Relaxed structures: Ge5Si3

Biaxial strain was applied to Ge5Si3 in the (010) plane. Positive strain is tensile. Indices refer to the conventional cell of the ordered crystal (Cm). On the cubic axes of the simpler crystal in which Si and Ge aren't told apart, (010) is of the type {110}. The atoms and the rest of the lattice relaxed, so that the only stress is the imposed one.

Ge5Si3 (Cm), relaxed in HSE06 (our DFT code):
{"group": "Cm", "cell": {"a": 13.094, "b": 3.949, "c": 6.838, "beta": 100.03}, "sites": [["Ge", "2a", 0.0631, 0.5, 0.183], ["Ge", "2a", 0.0642, 0, 0.6927], ["Ge", "2a", 0.3094, 0, 0.4366], ["Ge", "2a", 0.3133, 0.5, 0.9376], ["Ge", "2a", 0.4999, 0, 0.4999], ["Si", "2a", 0.0001, 0, 0.0001], ["Si", "2a", 0.2495, 0.5, 0.2485], ["Si", "2a", 0.2505, 0, 0.7516]]}

Ge5Si3 (Cm), relaxed in LDA (VASP):
{"group": "Cm", "cell": {"a": 13.03, "b": 3.935, "c": 6.8, "beta": 100.09}, "sites": [["Ge", "2a", 0.0631, 0.5, 0.1829], ["Ge", "2a", 0.0642, 0, 0.6927], ["Ge", "2a", 0.3093, 0, 0.4365], ["Ge", "2a", 0.3133, 0.5, 0.9375], ["Ge", "2a", 0.4999, 0, 0.5], ["Si", "2a", 0, 0, 0.0002], ["Si", "2a", 0.2496, 0.5, 0.2485], ["Si", "2a", 0.2506, 0, 0.7517]]}

Ge5Si3 (Cm), relaxed in B3LYP+SOC (our DFT code):
{"group": "Cm", "cell": {"a": 13.258, "b": 3.996, "c": 6.925, "beta": 100.02}, "sites": [["Ge", "2a", 0.0001, 0.5, 0.5001], ["Ge", "2a", 0.1866, 0, 0.0623], ["Ge", "2a", 0.1908, 0.5, 0.5635], ["Ge", "2a", 0.4357, 0.5, 0.3069], ["Ge", "2a", 0.4369, 0, 0.8173], ["Si", "2a", 0.2495, 0.5, 0.2483], ["Si", "2a", 0.2506, 0, 0.7516], ["Si", "2a", 0.4999, 0.5, 0]]}

Ge5Si3 (Cm), -2% biaxial strain in the (010) plane, relaxed in HSE06 (our DFT code):
{"group": "Cm", "cell": {"a": 12.832, "b": 3.987, "c": 6.701, "beta": 100.03}, "sites": [["Ge", "2a", 0.0005, 0.5, 0.5016], ["Ge", "2a", 0.0625, 0.5, 0.1814], ["Ge", "2a", 0.0637, 0, 0.6913], ["Ge", "2a", 0.3088, 0, 0.4349], ["Ge", "2a", 0.3128, 0.5, 0.936], ["Si", "2a", 0.0005, 0, 0.0018], ["Si", "2a", 0.25, 0.5, 0.2499], ["Si", "2a", 0.2511, 0, 0.7531]]}

Ge5Si3 (Cm), -2% biaxial strain in the (010) plane, relaxed in PBEsol (our DFT code):
{"group": "Cm", "cell": {"a": 12.803, "b": 3.987, "c": 6.681, "beta": 100.09}, "sites": [["Ge", "2a", 0.0005, 0.5, 0.502], ["Ge", "2a", 0.0625, 0.5, 0.1812], ["Ge", "2a", 0.0638, 0, 0.6914], ["Ge", "2a", 0.3087, 0, 0.4345], ["Ge", "2a", 0.3127, 0.5, 0.9357], ["Si", "2a", 0.0005, 0, 0.0021], ["Si", "2a", 0.2501, 0.5, 0.2499], ["Si", "2a", 0.2512, 0, 0.7532]]}

Ge5Si3 (Cm), -2% biaxial strain in the (010) plane, relaxed in r2SCAN (our DFT code):
{"group": "Cm", "cell": {"a": 12.813, "b": 3.984, "c": 6.688, "beta": 100.07}, "sites": [["Ge", "2a", 0.0005, 0.5, 0.5018], ["Ge", "2a", 0.0625, 0.5, 0.1815], ["Ge", "2a", 0.0638, 0, 0.6914], ["Ge", "2a", 0.3089, 0, 0.4348], ["Ge", "2a", 0.3127, 0.5, 0.9359], ["Si", "2a", 0.0005, 0, 0.0019], ["Si", "2a", 0.25, 0.5, 0.2499], ["Si", "2a", 0.2511, 0, 0.7529]]}

Ge5Si3 (Cm), -2% biaxial strain in the (010) plane, relaxed in LDA (VASP):
{"group": "Cm", "cell": {"a": 12.769, "b": 3.978, "c": 6.664, "beta": 100.09}, "sites": [["Ge", "2a", 0.0005, 0.5, 0.502], ["Ge", "2a", 0.0624, 0.5, 0.1812], ["Ge", "2a", 0.0638, 0, 0.6914], ["Ge", "2a", 0.3087, 0, 0.4345], ["Ge", "2a", 0.3127, 0.5, 0.9356], ["Si", "2a", 0.0005, 0, 0.0022], ["Si", "2a", 0.2501, 0.5, 0.2499], ["Si", "2a", 0.2513, 0, 0.7532]]}

Ge5Si3 (Cm), -2% biaxial strain in the (010) plane, relaxed in B3LYP+SOC (our DFT code):
{"group": "Cm", "cell": {"a": 12.994, "b": 4.027, "c": 6.786, "beta": 100.02}, "sites": [["Ge", "2a", 0.0004, 0.5, 0.5012], ["Ge", "2a", 0.0627, 0.5, 0.1813], ["Ge", "2a", 0.0639, 0, 0.6918], ["Ge", "2a", 0.3087, 0, 0.4353], ["Ge", "2a", 0.3129, 0.5, 0.9365], ["Si", "2a", 0.0004, 0, 0.0013], ["Si", "2a", 0.2499, 0.5, 0.2496], ["Si", "2a", 0.251, 0, 0.7529]]}

Ge5Si3 (Cm), -1% biaxial strain in the (010) plane, relaxed in HSE06 (our DFT code):
{"group": "Cm", "cell": {"a": 12.963, "b": 3.967, "c": 6.77, "beta": 100.03}, "sites": [["Ge", "2a", 0.0002, 0.5, 0.5007], ["Ge", "2a", 0.0628, 0.5, 0.1822], ["Ge", "2a", 0.064, 0, 0.692], ["Ge", "2a", 0.3091, 0, 0.4358], ["Ge", "2a", 0.313, 0.5, 0.9369], ["Si", "2a", 0.0003, 0, 0.0009], ["Si", "2a", 0.2498, 0.5, 0.2491], ["Si", "2a", 0.2508, 0, 0.7523]]}

Ge5Si3 (Cm), -1% biaxial strain in the (010) plane, relaxed in PBEsol (our DFT code):
{"group": "Cm", "cell": {"a": 12.934, "b": 3.965, "c": 6.75, "beta": 100.09}, "sites": [["Ge", "2a", 0.0002, 0.5, 0.5009], ["Ge", "2a", 0.0628, 0.5, 0.182], ["Ge", "2a", 0.064, 0, 0.6921], ["Ge", "2a", 0.309, 0, 0.4356], ["Ge", "2a", 0.313, 0.5, 0.9367], ["Si", "2a", 0.0003, 0, 0.0011], ["Si", "2a", 0.2498, 0.5, 0.2492], ["Si", "2a", 0.2509, 0, 0.7524]]}

Ge5Si3 (Cm), -1% biaxial strain in the (010) plane, relaxed in r2SCAN (our DFT code):
{"group": "Cm", "cell": {"a": 12.944, "b": 3.964, "c": 6.756, "beta": 100.07}, "sites": [["Ge", "2a", 0.0002, 0.5, 0.5008], ["Ge", "2a", 0.0628, 0.5, 0.1823], ["Ge", "2a", 0.064, 0, 0.692], ["Ge", "2a", 0.3092, 0, 0.4358], ["Ge", "2a", 0.313, 0.5, 0.9368], ["Si", "2a", 0.0002, 0, 0.0009], ["Si", "2a", 0.2498, 0.5, 0.2492], ["Si", "2a", 0.2508, 0, 0.7522]]}

Ge5Si3 (Cm), -1% biaxial strain in the (010) plane, relaxed in LDA (VASP):
{"group": "Cm", "cell": {"a": 12.9, "b": 3.955, "c": 6.732, "beta": 100.09}, "sites": [["Ge", "2a", 0.0002, 0.5, 0.5009], ["Ge", "2a", 0.0628, 0.5, 0.1821], ["Ge", "2a", 0.064, 0, 0.6921], ["Ge", "2a", 0.309, 0, 0.4356], ["Ge", "2a", 0.313, 0.5, 0.9367], ["Si", "2a", 0.0003, 0, 0.0011], ["Si", "2a", 0.2498, 0.5, 0.2492], ["Si", "2a", 0.2509, 0, 0.7524]]}

Ge5Si3 (Cm), -1% biaxial strain in the (010) plane, relaxed in B3LYP+SOC (our DFT code):
{"group": "Cm", "cell": {"a": 13.126, "b": 4.01, "c": 6.856, "beta": 100.02}, "sites": [["Ge", "2a", 0.0001, 0.5, 0.5006], ["Ge", "2a", 0.0629, 0.5, 0.1821], ["Ge", "2a", 0.0641, 0, 0.6926], ["Ge", "2a", 0.309, 0, 0.4359], ["Ge", "2a", 0.3132, 0.5, 0.9371], ["Si", "2a", 0.0003, 0, 0.0006], ["Si", "2a", 0.2496, 0.5, 0.2489], ["Si", "2a", 0.2507, 0, 0.7522]]}

Ge5Si3 (Cm), +1% biaxial strain in the (010) plane, relaxed in HSE06 (our DFT code):
{"group": "Cm", "cell": {"a": 13.225, "b": 3.933, "c": 6.906, "beta": 100.03}, "sites": [["Ge", "2a", 0.0003, 0.5, 0.5007], ["Ge", "2a", 0.1865, 0, 0.0618], ["Ge", "2a", 0.1904, 0.5, 0.5628], ["Ge", "2a", 0.4356, 0.5, 0.3067], ["Ge", "2a", 0.4367, 0, 0.8164], ["Si", "2a", 0.0001, 0, 0.0006], ["Si", "2a", 0.2497, 0.5, 0.2489], ["Si", "2a", 0.2507, 0, 0.7521]]}

Ge5Si3 (Cm), +1% biaxial strain in the (010) plane, relaxed in PBEsol (our DFT code):
{"group": "Cm", "cell": {"a": 13.195, "b": 3.928, "c": 6.886, "beta": 100.09}, "sites": [["Ge", "2a", 0.0003, 0.5, 0.5007], ["Ge", "2a", 0.1865, 0, 0.0617], ["Ge", "2a", 0.1905, 0.5, 0.5628], ["Ge", "2a", 0.4355, 0.5, 0.3066], ["Ge", "2a", 0.4367, 0, 0.8165], ["Si", "2a", 0.0001, 0, 0.0006], ["Si", "2a", 0.2497, 0.5, 0.2489], ["Si", "2a", 0.2507, 0, 0.7521]]}

Ge5Si3 (Cm), +1% biaxial strain in the (010) plane, relaxed in r2SCAN (our DFT code):
{"group": "Cm", "cell": {"a": 13.205, "b": 3.931, "c": 6.893, "beta": 100.07}, "sites": [["Ge", "2a", 0.0003, 0.5, 0.5007], ["Ge", "2a", 0.1865, 0, 0.0618], ["Ge", "2a", 0.1904, 0.5, 0.5628], ["Ge", "2a", 0.4356, 0.5, 0.3068], ["Ge", "2a", 0.4367, 0, 0.8164], ["Si", "2a", 0.0001, 0, 0.0006], ["Si", "2a", 0.2497, 0.5, 0.249], ["Si", "2a", 0.2506, 0, 0.752]]}

Ge5Si3 (Cm), +1% biaxial strain in the (010) plane, relaxed in LDA (VASP):
{"group": "Cm", "cell": {"a": 13.16, "b": 3.917, "c": 6.868, "beta": 100.09}, "sites": [["Ge", "2a", 0.0003, 0.5, 0.5008], ["Ge", "2a", 0.1865, 0, 0.0617], ["Ge", "2a", 0.1904, 0.5, 0.5628], ["Ge", "2a", 0.4356, 0.5, 0.3066], ["Ge", "2a", 0.4367, 0, 0.8164], ["Si", "2a", 0.0001, 0, 0.0006], ["Si", "2a", 0.2497, 0.5, 0.249], ["Si", "2a", 0.2506, 0, 0.7521]]}

Ge5Si3 (Cm), +1% biaxial strain in the (010) plane, relaxed in B3LYP+SOC (our DFT code):
{"group": "Cm", "cell": {"a": 13.391, "b": 3.983, "c": 6.994, "beta": 100.02}, "sites": [["Ge", "2a", 0.0002, 0.5, 0.5006], ["Ge", "2a", 0.1865, 0, 0.0618], ["Ge", "2a", 0.1907, 0.5, 0.5629], ["Ge", "2a", 0.4355, 0.5, 0.3064], ["Ge", "2a", 0.4367, 0, 0.8168], ["Si", "2a", 0, 0, 0.0006], ["Si", "2a", 0.2497, 0.5, 0.2488], ["Si", "2a", 0.2507, 0, 0.7521]]}

Ge5Si3 (Cm), +2% biaxial strain in the (010) plane, relaxed in HSE06 (our DFT code):
{"group": "Cm", "cell": {"a": 13.356, "b": 3.919, "c": 6.975, "beta": 100.03}, "sites": [["Ge", "2a", 0.0005, 0.5, 0.5013], ["Ge", "2a", 0.1863, 0, 0.0612], ["Ge", "2a", 0.1903, 0.5, 0.5622], ["Ge", "2a", 0.4354, 0.5, 0.3062], ["Ge", "2a", 0.4365, 0, 0.8159], ["Si", "2a", 0.0002, 0, 0.0012], ["Si", "2a", 0.2499, 0.5, 0.2494], ["Si", "2a", 0.2509, 0, 0.7526]]}

Ge5Si3 (Cm), +2% biaxial strain in the (010) plane, relaxed in PBEsol (our DFT code):
{"group": "Cm", "cell": {"a": 13.325, "b": 3.913, "c": 6.954, "beta": 100.09}, "sites": [["Ge", "2a", 0.0005, 0.5, 0.5014], ["Ge", "2a", 0.1863, 0, 0.0612], ["Ge", "2a", 0.1903, 0.5, 0.5622], ["Ge", "2a", 0.4354, 0.5, 0.306], ["Ge", "2a", 0.4365, 0, 0.816], ["Si", "2a", 0.0003, 0, 0.0012], ["Si", "2a", 0.2499, 0.5, 0.2494], ["Si", "2a", 0.2509, 0, 0.7526]]}

Ge5Si3 (Cm), +2% biaxial strain in the (010) plane, relaxed in r2SCAN (our DFT code):
{"group": "Cm", "cell": {"a": 13.336, "b": 3.917, "c": 6.961, "beta": 100.07}, "sites": [["Ge", "2a", 0.0004, 0.5, 0.5012], ["Ge", "2a", 0.1864, 0, 0.0613], ["Ge", "2a", 0.1902, 0.5, 0.5623], ["Ge", "2a", 0.4355, 0.5, 0.3063], ["Ge", "2a", 0.4365, 0, 0.8159], ["Si", "2a", 0.0002, 0, 0.0011], ["Si", "2a", 0.2499, 0.5, 0.2494], ["Si", "2a", 0.2508, 0, 0.7524]]}

Ge5Si3 (Cm), +2% biaxial strain in the (010) plane, relaxed in LDA (VASP):
{"group": "Cm", "cell": {"a": 13.29, "b": 3.901, "c": 6.936, "beta": 100.09}, "sites": [["Ge", "2a", 0.0005, 0.5, 0.5014], ["Ge", "2a", 0.1863, 0, 0.0611], ["Ge", "2a", 0.1902, 0.5, 0.5622], ["Ge", "2a", 0.4354, 0.5, 0.3061], ["Ge", "2a", 0.4365, 0, 0.8159], ["Si", "2a", 0.0003, 0, 0.0012], ["Si", "2a", 0.2499, 0.5, 0.2495], ["Si", "2a", 0.2508, 0, 0.7526]]}

Ge5Si3 (Cm), +2% biaxial strain in the (010) plane, relaxed in mBEEF (VASP):
{"group": "Cm", "cell": {"a": 13.298, "b": 3.91, "c": 6.914, "beta": 100.19}, "sites": [["Ge", "2a", 0.0005, 0.5, 0.4998], ["Ge", "2a", 0.0619, 0.5, 0.1817], ["Ge", "2a", 0.0664, 0, 0.6928], ["Ge", "2a", 0.3104, 0, 0.4397], ["Ge", "2a", 0.3126, 0.5, 0.9387], ["Si", "2a", 0.2485, 0.5, 0.249], ["Si", "2a", 0.2507, 0, 0.7515], ["Si", "2a", 0.4991, 0.5, 0.9968]]}

Ge5Si3 (Cm), +2% biaxial strain in the (010) plane, relaxed in B3LYP+SOC (our DFT code):
{"group": "Cm", "cell": {"a": 13.524, "b": 3.972, "c": 7.063, "beta": 100.02}, "sites": [["Ge", "2a", 0.0004, 0.5, 0.501], ["Ge", "2a", 0.1863, 0, 0.0614], ["Ge", "2a", 0.1906, 0.5, 0.5625], ["Ge", "2a", 0.4354, 0.5, 0.306], ["Ge", "2a", 0.4365, 0, 0.8165], ["Si", "2a", 0.0001, 0, 0.001], ["Si", "2a", 0.2498, 0.5, 0.2492], ["Si", "2a", 0.2509, 0, 0.7524]]}

Ge5Si3 (Cm), +2% biaxial strain in the (010) plane, other dimensions held, relaxed in HSE06 (our DFT code):
{"group": "Cm", "cell": {"a": 13.356, "b": 3.949, "c": 6.975, "beta": 100.03}, "sites": [["Ge", "2a", 0.0003, 0.5, 0.5009], ["Ge", "2a", 0.1864, 0, 0.0616], ["Ge", "2a", 0.1904, 0.5, 0.5626], ["Ge", "2a", 0.4355, 0.5, 0.3065], ["Ge", "2a", 0.4366, 0, 0.8162], ["Si", "2a", 0.0001, 0, 0.0008], ["Si", "2a", 0.2498, 0.5, 0.2491], ["Si", "2a", 0.2508, 0, 0.7523]]}

Ge5Si3 (Cm), +2% biaxial strain in the (010) plane, other dimensions held, relaxed in PBEsol (our DFT code):
{"group": "Cm", "cell": {"a": 13.325, "b": 3.945, "c": 6.954, "beta": 100.09}, "sites": [["Ge", "2a", 0.0003, 0.5, 0.5009], ["Ge", "2a", 0.1864, 0, 0.0616], ["Ge", "2a", 0.1904, 0.5, 0.5626], ["Ge", "2a", 0.4355, 0.5, 0.3064], ["Ge", "2a", 0.4366, 0, 0.8164], ["Si", "2a", 0.0002, 0, 0.0008], ["Si", "2a", 0.2498, 0.5, 0.2491], ["Si", "2a", 0.2508, 0, 0.7523]]}

Ge5Si3 (Cm), +2% biaxial strain in the (010) plane, other dimensions held, relaxed in r2SCAN (our DFT code):
{"group": "Cm", "cell": {"a": 13.336, "b": 3.947, "c": 6.961, "beta": 100.07}, "sites": [["Ge", "2a", 0.0003, 0.5, 0.5008], ["Ge", "2a", 0.1865, 0, 0.0616], ["Ge", "2a", 0.1904, 0.5, 0.5626], ["Ge", "2a", 0.4355, 0.5, 0.3066], ["Ge", "2a", 0.4366, 0, 0.8163], ["Si", "2a", 0.0001, 0, 0.0008], ["Si", "2a", 0.2498, 0.5, 0.2491], ["Si", "2a", 0.2507, 0, 0.7521]]}

Ge5Si3 (Cm), +2% biaxial strain in the (010) plane, other dimensions held, relaxed in LDA (VASP):
{"group": "Cm", "cell": {"a": 13.29, "b": 3.935, "c": 6.936, "beta": 100.09}, "sites": [["Ge", "2a", 0.0003, 0.5, 0.5009], ["Ge", "2a", 0.1865, 0, 0.0616], ["Ge", "2a", 0.1904, 0.5, 0.5626], ["Ge", "2a", 0.4355, 0.5, 0.3065], ["Ge", "2a", 0.4366, 0, 0.8163], ["Si", "2a", 0.0002, 0, 0.0008], ["Si", "2a", 0.2498, 0.5, 0.2491], ["Si", "2a", 0.2507, 0, 0.7523]]}

Ge5Si3 (Cm), +2% biaxial strain in the (010) plane, other dimensions held, relaxed in B3LYP+SOC (our DFT code):
{"group": "Cm", "cell": {"a": 13.524, "b": 3.996, "c": 7.063, "beta": 100.02}, "sites": [["Ge", "2a", 0.0003, 0.5, 0.5007], ["Ge", "2a", 0.1864, 0, 0.0616], ["Ge", "2a", 0.1906, 0.5, 0.5627], ["Ge", "2a", 0.4354, 0.5, 0.3062], ["Ge", "2a", 0.4366, 0, 0.8167], ["Si", "2a", 0, 0, 0.0008], ["Si", "2a", 0.2498, 0.5, 0.249], ["Si", "2a", 0.2508, 0, 0.7522]]}
